Computed properties of Ti2WMn3 (P4/mmm)

The starting structure is a calculated one from the Alexandria database (agm005771755).

Method
We optimised the atoms and lattice with plane-wave PBEsol in our DFT code, keeping the symmetry. For comparison we relaxed it with the machine-learned potential SevenNet-l3i5 and r2SCAN (VASP).

Computing times, on virtual CPUs of a shared AMD EPYC server
Method | k-points | One run
PBEsol (our DFT code) | 14×14×5 | 55 s on 1 CPU
MS0 (VASP) | 14×14×5 | not given
r2SCAN (VASP) | 14×14×5 | not given
SevenNet-l3i5 | n/a | under 1 s on 1 CPU
One run is the wall time to compute the 6-atom cell from scratch, at fixed geometry with those k-points, plus any analysis of its bands, orbitals and charges, which differs between methods.

The formation energy's elemental references include antiferromagnetic fcc Mn. The density of states is a broadened average over interpolated bands, and can be 20% or more from the value at the Fermi level itself. Bulk Ti2WMn3 was computed with parallel spins. At its relaxed geometry under PBEsol, one antiparallel start ends within 15 meV per magnetic atom, so the true order is left open. A review of the runs doubts the density of states, as the average over energy may be far from the value at the Fermi level itself, and can even change the other way.

Structure
The crystal is tetragonal (P4/mmm). Its primitive cell in fractional coordinates:
a, b, c = 2.946, 2.946, 8.854 Å; α, β, γ = 90°, 90°, 90°
Ti 0 0 0.3363
Ti 0 0 0.6637
Mn 0.5 0.5 0.5
Mn 0.5 0.5 0.1638
Mn 0.5 0.5 0.8362
W 0 0 0

Properties
Property | PBEsol | SevenNet-l3i5 | r2SCAN
Formation energy (eV/atom) | −0.270 | −0.220 | −0.077
Bulk modulus (GPa) | 231 | 253 | n/a
Density of states within 0.4 eV of E_F (states/eV per atom) | 0.67 | n/a | 0.52
Shear modulus (GPa) | 101 | 61 | n/a

The hybrid HSE06 in our DFT code has no result, as its electronic state failed the program's own checks.

Stability
At 0 K, PBEsol finds no imaginary vibration at the zone centre, though SevenNet-l3i5 finds it unstable, with imaginary vibration at the zone centre (down to 36i cm⁻¹).